HfNb3In2 (P1)

This crystal was built from Ti2In (Cmcm) by replacing Ti by Nb, then replacing 25% of the Nb by Hf in an ordered pattern.

How was it computed?
r2SCAN: meta-GGA DFT, gave the structure
HSEsol: hybrid DFT, relaxed for itself
PBEsol: plane-wave DFT, relaxed for itself

Computing times, on virtual CPUs of a shared AMD EPYC server
Method | k-points | One run
r2SCAN | 6×6×5 | 2.6 min on 2 CPUs
PBEsol | 6×6×5 | 3.5 min on 1 CPU
HSEsol | 6×6×5 | 2.7 min on 8 CPUs
One run is the wall time to compute the 12-atom cell from scratch, at fixed geometry with those k-points, plus any analysis of its bands, orbitals and charges, which differs between methods.

HSEsol tends to make a metal's bands too wide and its moments too large, so a GGA is often nearer to measurement. HSEsol is HSE06's screened hybrid on PBEsol in place of PBE. The density of states is a broadened average over interpolated bands, and can be 20% or more from the value at the Fermi level itself.

Where are the atoms?
The crystal is triclinic (P1). Its primitive cell in extended XYZ format, in Å:
12
Lattice="-3.6023 0.0355 4.6699 3.5989 0.0391 4.6671 1.8037 7.0248 0.0553" pbc="T T T"
Nb 0.008 1.231 8.336
Nb 1.747 5.928 5.733
Nb 1.849 5.96 1.258
Nb -1.837 3.342 3.534
Nb 1.834 3.453 3.528
Nb 0.002 3.782 5.854
Hf -0.001 1.118 3.453
Hf 3.597 3.626 5.868
In 3.721 5.728 3.536
In -0.118 5.706 3.467
In 1.666 1.349 5.884
In -1.666 1.372 5.902

What is known of its stability?
At 0 K, PBEsol finds no imaginary vibration at the zone centre.

What does the calculation predict?
Property | Method and value
Formation energy (eV/atom) | r2SCAN gives −0.075, PBEsol gives −0.037
Volume per atom (Å³) | r2SCAN gives 19.68, HSEsol gives 19.11, PBEsol gives 19.16
Bulk modulus (GPa) | r2SCAN gives 137, PBEsol gives 141
Density of states within 0.4 eV of E_F (states/eV per atom) | r2SCAN gives 0.73, HSEsol gives 0.53, PBEsol gives 0.77
Shear modulus (GPa) | r2SCAN gives 43, PBEsol gives 46

It has no band gap in r2SCAN, and the states at the Fermi level are mainly Nb d. It has none in HSEsol either.